Relaxed structures: Pb3Ti2SnO9

A uniaxial stress strained Pb3Ti2SnO9 along [001]. Positive strain is tensile. Indices refer to the conventional cell of the ordered crystal (Cm). On the tetragonal axes of the simpler crystal in which Ti and Sn aren't told apart, [001] is of the type <111>. The atoms and the rest of the lattice relaxed, so that the only stress is the imposed one.

Pb3Ti2SnO9 (Cm), relaxed in BLYP (SIESTA):
{"group": "Cm", "cell": {"a": 11.648, "b": 5.525, "c": 7.505, "beta": 104.34}, "sites": [["O", "2a", 0.1485, 0, 0.3587], ["O", "2a", 0.335, 0.5, 0.6649], ["O", "2a", 0.4758, 0, 0.0096], ["O", "4b", 0.0731, 0.2453, 0.6718], ["O", "4b", 0.2423, 0.2439, 0.015], ["O", "4b", 0.4144, 0.2496, 0.3339], ["Pb", "2a", 0.051, 0, 0.9421], ["Pb", "2a", 0.2275, 0.5, 0.287], ["Pb", "2a", 0.3887, 0, 0.6108], ["Sn", "2a", 0.2054, 0.5, 0.7968], ["Ti", "2a", 0.0308, 0, 0.4635], ["Ti", "2a", 0.3681, 0, 0.1351]]}

Pb3Ti2SnO9 (Cm), -1% uniaxial strain along [001], relaxed in PBE (VASP):
{"group": "Cm", "cell": {"a": 11.192, "b": 5.485, "c": 7.25, "beta": 101.82}, "sites": [["O", "2a", 0.1521, 0, 0.3535], ["O", "2a", 0.3365, 0.5, 0.6603], ["O", "2a", 0.4817, 0, 0.0042], ["O", "4b", 0.0743, 0.2472, 0.6718], ["O", "4b", 0.2427, 0.2443, 0.0124], ["O", "4b", 0.4137, 0.2496, 0.3332], ["Pb", "2a", 0.0489, 0, 0.9478], ["Pb", "2a", 0.2251, 0.5, 0.2937], ["Pb", "2a", 0.3855, 0, 0.6152], ["Sn", "2a", 0.2025, 0.5, 0.7992], ["Ti", "2a", 0.0294, 0, 0.4663], ["Ti", "2a", 0.3672, 0, 0.1348]]}

Pb3Ti2SnO9 (Cm), -1% uniaxial strain along [001], relaxed in BLYP (SIESTA):
{"group": "Cm", "cell": {"a": 11.659, "b": 5.534, "c": 7.429, "beta": 103.83}, "sites": [["O", "2a", 0.1482, 0, 0.3563], ["O", "2a", 0.3346, 0.5, 0.6628], ["O", "2a", 0.4752, 0, 0.0061], ["O", "4b", 0.0729, 0.2457, 0.6715], ["O", "4b", 0.2419, 0.2431, 0.0149], ["O", "4b", 0.4146, 0.2501, 0.3328], ["Pb", "2a", 0.0521, 0, 0.9463], ["Pb", "2a", 0.2284, 0.5, 0.2905], ["Pb", "2a", 0.3895, 0, 0.6142], ["Sn", "2a", 0.2048, 0.5, 0.7966], ["Ti", "2a", 0.0306, 0, 0.4634], ["Ti", "2a", 0.368, 0, 0.135]]}

Pb3Ti2SnO9 (Cm), -2% uniaxial strain along [001], relaxed in PBE (VASP):
{"group": "Cm", "cell": {"a": 11.153, "b": 5.5, "c": 7.177, "beta": 101.05}, "sites": [["O", "2a", 0.1524, 0, 0.3515], ["O", "2a", 0.3365, 0.5, 0.6581], ["O", "2a", 0.4826, 0, 0.0018], ["O", "4b", 0.0741, 0.2477, 0.6712], ["O", "4b", 0.2426, 0.2433, 0.012], ["O", "4b", 0.4139, 0.25, 0.332], ["Pb", "2a", 0.0494, 0, 0.9521], ["Pb", "2a", 0.2252, 0.5, 0.2967], ["Pb", "2a", 0.3854, 0, 0.618], ["Sn", "2a", 0.2016, 0.5, 0.7996], ["Ti", "2a", 0.029, 0, 0.4668], ["Ti", "2a", 0.3672, 0, 0.135]]}

Pb3Ti2SnO9 (Cm), -2% uniaxial strain along [001], relaxed in BLYP (SIESTA):
{"group": "Cm", "cell": {"a": 11.666, "b": 5.543, "c": 7.352, "beta": 103.3}, "sites": [["O", "2a", 0.148, 0, 0.3541], ["O", "2a", 0.3346, 0.5, 0.6613], ["O", "2a", 0.475, 0, 0.0033], ["O", "4b", 0.0728, 0.2463, 0.6711], ["O", "4b", 0.2415, 0.2423, 0.0147], ["O", "4b", 0.4147, 0.2505, 0.3317], ["Pb", "2a", 0.053, 0, 0.9503], ["Pb", "2a", 0.229, 0.5, 0.2933], ["Pb", "2a", 0.3901, 0, 0.6174], ["Sn", "2a", 0.2042, 0.5, 0.7965], ["Ti", "2a", 0.0304, 0, 0.4635], ["Ti", "2a", 0.3679, 0, 0.1351]]}

Pb3Ti2SnO9 (Cm), -3% uniaxial strain along [001], relaxed in PBE (VASP):
{"group": "Cm", "cell": {"a": 11.093, "b": 5.518, "c": 7.105, "beta": 100.15}, "sites": [["O", "2a", 0.1531, 0, 0.3497], ["O", "2a", 0.3369, 0.5, 0.656], ["O", "2a", 0.4842, 0, 0.9998], ["O", "4b", 0.0739, 0.2482, 0.6705], ["O", "4b", 0.2425, 0.2424, 0.0114], ["O", "4b", 0.414, 0.2503, 0.3308], ["Pb", "2a", 0.0496, 0, 0.9562], ["Pb", "2a", 0.2248, 0.5, 0.2993], ["Pb", "2a", 0.3848, 0, 0.6204], ["Sn", "2a", 0.2004, 0.5, 0.8002], ["Ti", "2a", 0.0284, 0, 0.4677], ["Ti", "2a", 0.3672, 0, 0.1354]]}

Pb3Ti2SnO9 (Cm), -3% uniaxial strain along [001], relaxed in BLYP (SIESTA):
{"group": "Cm", "cell": {"a": 11.662, "b": 5.555, "c": 7.276, "beta": 102.73}, "sites": [["O", "2a", 0.148, 0, 0.3524], ["O", "2a", 0.3346, 0.5, 0.6598], ["O", "2a", 0.4753, 0, 0.001], ["O", "4b", 0.0726, 0.2468, 0.6706], ["O", "4b", 0.2413, 0.2414, 0.0144], ["O", "4b", 0.4148, 0.251, 0.3306], ["Pb", "2a", 0.0536, 0, 0.9541], ["Pb", "2a", 0.2293, 0.5, 0.2956], ["Pb", "2a", 0.3904, 0, 0.62], ["Sn", "2a", 0.2035, 0.5, 0.7965], ["Ti", "2a", 0.0302, 0, 0.4638], ["Ti", "2a", 0.3679, 0, 0.1353]]}

Pb3Ti2SnO9 (Cm), -3% uniaxial strain along [001], other dimensions held, relaxed in PBE (VASP):
{"group": "Cm", "cell": {"a": 11.2, "b": 5.472, "c": 7.104, "beta": 102.14}, "sites": [["O", "2a", 0.1532, 0, 0.3511], ["O", "2a", 0.3366, 0.5, 0.6594], ["O", "2a", 0.4827, 0, 0.0011], ["O", "4b", 0.0735, 0.2478, 0.6709], ["O", "4b", 0.2421, 0.2425, 0.0121], ["O", "4b", 0.4139, 0.2507, 0.3317], ["Pb", "2a", 0.0492, 0, 0.9544], ["Pb", "2a", 0.2244, 0.5, 0.2966], ["Pb", "2a", 0.3851, 0, 0.6196], ["Sn", "2a", 0.202, 0.5, 0.7983], ["Ti", "2a", 0.0301, 0, 0.4657], ["Ti", "2a", 0.3679, 0, 0.1344]]}

Pb3Ti2SnO9 (Cm), -3% uniaxial strain along [001], other dimensions held, relaxed in BLYP (SIESTA):
{"group": "Cm", "cell": {"a": 11.629, "b": 5.525, "c": 7.279, "beta": 103.97}, "sites": [["O", "2a", 0.1497, 0, 0.3543], ["O", "2a", 0.3352, 0.5, 0.6619], ["O", "2a", 0.4764, 0, 0.0027], ["O", "4b", 0.0724, 0.2462, 0.6709], ["O", "4b", 0.2413, 0.2415, 0.0147], ["O", "4b", 0.415, 0.251, 0.3312], ["Pb", "2a", 0.0516, 0, 0.9522], ["Pb", "2a", 0.2273, 0.5, 0.2932], ["Pb", "2a", 0.3887, 0, 0.6182], ["Sn", "2a", 0.2042, 0.5, 0.796], ["Ti", "2a", 0.0312, 0, 0.4631], ["Ti", "2a", 0.3686, 0, 0.1347]]}
